Monoclinic RbBi2NbSe6 from first principles

RbBi2NbSe6 was modelled from KLa2NbO6 (C2/m) by replacing La by Bi, then replacing O by Se, then replacing K by Rb.

How was it computed?
PBEsol: plane-wave DFT (VASP), gave the structure
HSE06: hybrid DFT (VASP), at the PBEsol geometry
SevenNet-l3i5: machine-learned potential, relaxed for itself

Computing times, on virtual CPUs of a shared AMD EPYC server
Method | k-points | One run
PBEsol (VASP) | 3×3×2 | 5 min on 4 CPUs
r2SCAN (VASP) | 3×3×2 | 9.4 min on 4 CPUs
mBEEF (VASP) | 3×3×2 | 10 min on 4 CPUs
r2SCANh (VASP) | 2×2×1 | 5.1 min on 16 CPUs
HSE06 (VASP) | 2×2×1 | 5.8 min on 16 CPUs
SevenNet-l3i5 | n/a | under 1 s on 1 CPU
One run is the wall time to compute the 20-atom cell from scratch, at fixed geometry with those k-points, plus any analysis of its bands, orbitals and charges, which differs between methods.

A machine-learned potential finds that this structure, once disturbed, distorts and gains at least 35 meV per atom. Spin-orbit coupling is left out of the properties listed below, though the crystal holds Bi.

Where are the atoms?
The crystal is monoclinic, C2/m (No. 12), with a = 16.111 Å, b = 7.046 Å, c = 11.130 Å, β = 110.1°. Its sites are Se 4g (0, 0.235, 0), 4i (0.3295, 0, 0.4909), 8j (0.4583, 0.238, 0.2890), 8j (0.2331, 0.253, 0.1574); Rb 4i (0.1305, 0, 0.5149); Nb 4i (0.3332, 0, 0.2818); Bi 4i (0.8667, 0, 0.0837), 4i (0.5712, 0, 0.1969). Rb has 7 Se at 3.31 to 3.59 Å; Nb has 5 Se at 2.35 to 2.60 Å.

What does the calculation predict?
Band gap (eV): PBEsol gives 0.05, HSE06 gives 0.65
Formation energy (eV/atom): PBEsol gives −0.529, SevenNet-l3i5 gives −0.617
Volume per atom (Å³): PBEsol gives 29.66, SevenNet-l3i5 gives 32.28

The PBEsol gap is so narrow that the bands may be crossed or inverted.

What is known of its stability?
At 0 K, SevenNet-l3i5 finds a vibration that is very soft or unstable.